Relaxed structures: RuAl

Films of RuAl with (110) faces were cut to different thicknesses. Each has the bulk's composition, and bare surfaces. The in-plane lattice was held at the bulk's, and all atoms relaxed.

The (110) surface of RuAl (Pm-3m), 6.3 Å film, relaxed in PBEsol (VASP):
6
Lattice="2.9762 0 0 0 4.209 0 0 0 17.209" pbc="T T F"
Ru 1.488 0 6.534
Al 0 2.104 6.518
Al 0 0 8.604
Ru 1.488 2.104 8.604
Ru 1.488 0 10.675
Al 0 2.104 10.691

The (110) surface of RuAl (Pm-3m), 8.4 Å film, relaxed in PBEsol (VASP):
8
Lattice="2.9762 0 0 0 4.209 0 0 0 19.3134" pbc="T T F"
Ru 1.488 0 6.526
Al 0 2.104 6.519
Al 0 0 8.61
Ru 1.488 2.104 8.62
Ru 1.488 0 10.693
Al 0 2.104 10.704
Al 0 0 12.795
Ru 1.488 2.104 12.788

The (110) surface of RuAl (Pm-3m), 10.5 Å film, relaxed in PBEsol (VASP):
10
Lattice="2.9762 0 0 0 4.209 0 0 0 21.4179" pbc="T T F"
Ru 1.488 0 6.531
Al 0 2.104 6.519
Al 0 0 8.609
Ru 1.488 2.104 8.624
Ru 1.488 0 10.709
Al 0 2.104 10.709
Al 0 0 12.809
Ru 1.488 2.104 12.794
Ru 1.488 0 14.887
Al 0 2.104 14.899

The (110) surface of RuAl (Pm-3m), 12.6 Å film, relaxed in PBEsol (VASP):
12
Lattice="2.9762 0 0 0 4.209 0 0 0 23.5224" pbc="T T F"
Ru 1.488 0 6.523
Al 0 2.104 6.517
Al 0 0 8.609
Ru 1.488 2.104 8.617
Ru 1.488 0 10.708
Al 0 2.104 10.706
Al 0 0 12.816
Ru 1.488 2.104 12.814
Ru 1.488 0 14.905
Al 0 2.104 14.914
Al 0 0 17.006
Ru 1.488 2.104 17
